Relaxed structures: HfTaNb2N4

A uniaxial stress strained HfTaNb2N4 along [100]. Positive strain is tensile. Indices refer to the conventional cell of the ordered crystal (C2/m). The atoms and the rest of the lattice relaxed, so that the only stress is the imposed one.

HfTaNb2N4 (C2/m), -2% uniaxial strain along [100], relaxed in PBE (VASP):
{"group": "C2/m", "cell": {"a": 10.195, "b": 3.163, "c": 5.531, "beta": 99.4}, "sites": [["Hf", "2d", 0, 0.5, 0.5], ["N", "4i", 0.1178, 0.5, 0.8613], ["N", "4i", 0.1279, 0, 0.3793], ["Nb", "4i", 0.2425, 0.5, 0.2214], ["Ta", "2a", 0, 0, 0]]}

HfTaNb2N4 (C2/m), -1% uniaxial strain along [100], relaxed in PBE (VASP):
{"group": "C2/m", "cell": {"a": 10.299, "b": 3.153, "c": 5.509, "beta": 99.34}, "sites": [["Hf", "2d", 0, 0.5, 0.5], ["N", "4i", 0.1176, 0.5, 0.862], ["N", "4i", 0.1277, 0, 0.3786], ["Nb", "4i", 0.243, 0.5, 0.2215], ["Ta", "2a", 0, 0, 0]]}

HfTaNb2N4 (C2/m), +1% uniaxial strain along [100], relaxed in PBE (VASP):
{"group": "C2/m", "cell": {"a": 10.507, "b": 3.132, "c": 5.469, "beta": 99.3}, "sites": [["Hf", "2d", 0, 0.5, 0.5], ["N", "4i", 0.1174, 0.5, 0.8634], ["N", "4i", 0.1274, 0, 0.3772], ["Nb", "4i", 0.244, 0.5, 0.222], ["Ta", "2a", 0, 0, 0]]}

HfTaNb2N4 (C2/m), +2% uniaxial strain along [100], relaxed in PBE (VASP):
{"group": "C2/m", "cell": {"a": 10.611, "b": 3.122, "c": 5.451, "beta": 99.32}, "sites": [["Hf", "2d", 0, 0.5, 0.5], ["N", "4i", 0.1174, 0.5, 0.864], ["N", "4i", 0.1272, 0, 0.3766], ["Nb", "4i", 0.2444, 0.5, 0.2224], ["Ta", "2a", 0, 0, 0]]}

HfTaNb2N4 (C2/m), +2% uniaxial strain along [100], other dimensions held, relaxed in PBE (VASP):
{"group": "C2/m", "cell": {"a": 10.611, "b": 3.143, "c": 5.49, "beta": 99.47}, "sites": [["Hf", "2d", 0, 0.5, 0.5], ["N", "4i", 0.1171, 0.5, 0.8637], ["N", "4i", 0.1269, 0, 0.3763], ["Nb", "4i", 0.244, 0.5, 0.2216], ["Ta", "2a", 0, 0, 0]]}
